Relaxed structures: HfPtSi

In HfPtSi, one Pt atom in 8 was replaced by Co, Ni or Ag. All runs used one cell of 24 atoms, in which the atoms and the lattice relaxed.

Co substituting for Pt in HfPtSi (Pnma), 1 in 8, relaxed in PBE (VASP):
24
Lattice="-6.5691 3.8881 -0.0153 6.5691 3.8881 0.0153 -0.0177 3.8881 -7.527" pbc="T T T"
Co -2.389 8.748 -7.075
Pt 4.248 8.748 -7.042
Si 1.764 4.86 -6.608
Si 1.713 8.748 -6.604
Hf -0.179 6.812 -6.186
Hf -0.179 10.685 -6.186
Hf -3.443 6.826 -5.137
Hf 3.126 6.782 -5.122
Si -1.593 8.748 -4.808
Si -1.567 4.86 -4.685
Pt 0.961 4.86 -4.25
Pt 0.963 8.748 -4.24
Pt -0.993 2.901 -3.251
Pt -0.993 6.819 -3.251
Si 1.555 2.921 -2.844
Si 1.555 6.8 -2.844
Hf -3.125 4.86 -2.425
Hf 3.473 4.86 -2.43
Hf 0.147 0.972 -1.322
Hf 0.148 4.86 -1.319
Si -1.748 2.991 -0.854
Si -1.748 6.729 -0.854
Pt -4.239 2.932 -0.502
Pt 2.33 2.901 -0.487

Ni substituting for Pt in HfPtSi (Pnma), 1 in 8, relaxed in PBE (VASP):
24
Lattice="-6.5752 3.8877 -0.007 6.5752 3.8877 0.007 -0.0081 3.8877 -7.5349" pbc="T T T"
Ni -2.371 8.747 -7.085
Pt 4.249 8.747 -7.05
Si 1.749 4.86 -6.608
Si 1.705 8.747 -6.612
Hf -0.174 6.804 -6.192
Hf -0.174 10.691 -6.192
Hf -3.45 6.814 -5.125
Hf 3.125 6.793 -5.118
Si -1.594 8.747 -4.791
Si -1.574 4.86 -4.689
Pt 0.952 4.86 -4.249
Pt 0.959 8.747 -4.25
Pt -0.968 2.901 -3.26
Pt -0.968 6.818 -3.26
Si 1.572 2.92 -2.842
Si 1.572 6.799 -2.842
Hf -3.122 4.86 -2.438
Hf 3.478 4.86 -2.44
Hf 0.158 0.972 -1.326
Hf 0.145 4.86 -1.321
Si -1.74 2.972 -0.88
Si -1.74 6.748 -0.88
Pt -4.231 2.931 -0.487
Pt 2.345 2.901 -0.48

Ag substituting for Pt in HfPtSi (Pnma), 1 in 8, relaxed in PBE (VASP):
24
Lattice="-6.5981 3.9174 0.0138 6.5981 3.9174 -0.0138 0.0159 3.9174 -7.5891" pbc="T T T"
Ag -2.298 8.814 -7.111
Pt 4.272 8.814 -7.086
Si 1.704 4.897 -6.652
Si 1.707 8.814 -6.669
Hf -0.16 6.838 -6.23
Hf -0.16 10.79 -6.23
Hf -3.473 6.857 -5.121
Hf 3.125 6.854 -5.135
Si -1.582 4.897 -4.717
Si -1.556 8.814 -4.692
Pt 0.959 4.897 -4.281
Pt 0.993 8.814 -4.289
Pt -0.946 2.94 -3.31
Pt -0.946 6.853 -3.31
Si 1.592 2.942 -2.859
Si 1.592 6.851 -2.859
Hf -3.116 4.897 -2.467
Hf 3.469 4.897 -2.451
Hf 0.201 0.979 -1.364
Hf 0.158 4.897 -1.361
Si -1.708 2.905 -0.96
Si -1.708 6.888 -0.96
Pt -4.264 2.934 -0.472
Pt 2.334 2.942 -0.485
